Relaxed structures: MoFeB8

A uniaxial stress strained MoFeB8 along [010]. Positive strain is tensile. Indices refer to the conventional cell of the ordered crystal (C2/m). The atoms and the rest of the lattice relaxed, so that the only stress is the imposed one.

MoFeB8 (C2/m), -0.75% uniaxial strain along [010], relaxed in PBE (VASP):
{"group": "C2/m", "cell": {"a": 7.37, "b": 2.984, "c": 7.284, "beta": 98.35}, "sites": [["B", "4i", 0.0696, 0.5, 0.2166], ["B", "4i", 0.0706, 0, 0.7406], ["B", "4i", 0.2277, 0.5, 0.0649], ["B", "4i", 0.2313, 0, 0.5847], ["Fe", "2a", 0, 0, 0], ["Mo", "2d", 0, 0.5, 0.5]]}

MoFeB8 (C2/m), -1.5% uniaxial strain along [010], relaxed in PBE (VASP):
{"group": "C2/m", "cell": {"a": 7.38, "b": 2.961, "c": 7.292, "beta": 98.26}, "sites": [["B", "4i", 0.0698, 0.5, 0.2169], ["B", "4i", 0.071, 0, 0.7407], ["B", "4i", 0.2278, 0.5, 0.0652], ["B", "4i", 0.2316, 0, 0.5847], ["Fe", "2a", 0, 0, 0], ["Mo", "2d", 0, 0.5, 0.5]]}

MoFeB8 (C2/m), -2.25% uniaxial strain along [010], relaxed in PBE (VASP):
{"group": "C2/m", "cell": {"a": 7.39, "b": 2.939, "c": 7.3, "beta": 98.17}, "sites": [["B", "4i", 0.07, 0.5, 0.2171], ["B", "4i", 0.0714, 0, 0.7409], ["B", "4i", 0.2279, 0.5, 0.0655], ["B", "4i", 0.2318, 0, 0.5847], ["Fe", "2a", 0, 0, 0], ["Mo", "2d", 0, 0.5, 0.5]]}

MoFeB8 (C2/m), -2.25% uniaxial strain along [010], other dimensions held, relaxed in PBE (VASP):
{"group": "C2/m", "cell": {"a": 7.36, "b": 2.939, "c": 7.277, "beta": 98.44}, "sites": [["B", "4i", 0.0698, 0.5, 0.217], ["B", "4i", 0.0715, 0, 0.741], ["B", "4i", 0.2276, 0.5, 0.0653], ["B", "4i", 0.2319, 0, 0.5851], ["Fe", "2a", 0, 0, 0], ["Mo", "2d", 0, 0.5, 0.5]]}
